Crystal record: Pb2SbTaO6 (Amm2)

This crystal was modelled from Pb2BiTaO6 (Amm2; itself made from PbZrO3 by substitution) by replacing Bi by Sb.

VASP relaxed the cell in PBE, with PBE PAW potentials (O, Sb, Ta_pv, Pb_d), a 520 eV cutoff, Gaussian smearing of 0.02 eV. A copy was also relaxed with the machine-learned potential SevenNet-0.

Computing times, on virtual CPUs of a shared server
Method | k-points | One run
PBE (VASP) | 3×5×5 | 2.6 min on 1 CPU
SevenNet-0 | n/a | under 1 s on 1 CPU
One run is the wall time to compute the 10-atom cell from scratch, at fixed geometry with those k-points, plus any analysis of its bands, orbitals and charges, which differs between methods.

A machine-learned potential finds that this structure, once disturbed, distorts and gains at least 25 meV per atom. Spin-orbit coupling is left out of the properties listed below, though the crystal holds Pb.

The crystal is orthorhombic (Amm2). Its primitive cell in POSCAR format:
Pb2SbTaO6
1.0
-8.0269 0 0
0 -3.1071 3.7643
0 3.1071 3.7643
O Ta Pb Sb
6 1 2 1
Direct
0 0.0825 0.5584
0 0.5584 0.0825
0.7845 0.5769 0.5769
0.5 0.0872 0.5836
0.5 0.5836 0.0872
0.2155 0.5769 0.5769
0 0.4669 0.4669
0.7377 0.8885 0.8885
0.2623 0.8885 0.8885
0.5 0.5046 0.5046

Ta has 4 O at 1.84 to 1.92 Å; Sb has 4 O at 2.00 to 2.35 Å; Pb has 5 O at 2.38 to 2.71 Å.

Band gap (eV): PBE gives 1.44
Formation energy (eV/atom): PBE gives −1.710, SevenNet-0 gives −1.736
Volume per atom (Å³): PBE gives 18.78, SevenNet-0 gives 19.27
Harmonic-mean electron mass (m_e): PBE gives 0.772
Harmonic-mean hole mass (m_e): PBE gives 0.42

In PBE the gap is indirect; the valence edge is mainly O p and Sb s.

At 0 K, SevenNet-0 finds it unstable, with imaginary vibration at the zone centre (down to 67i cm⁻¹).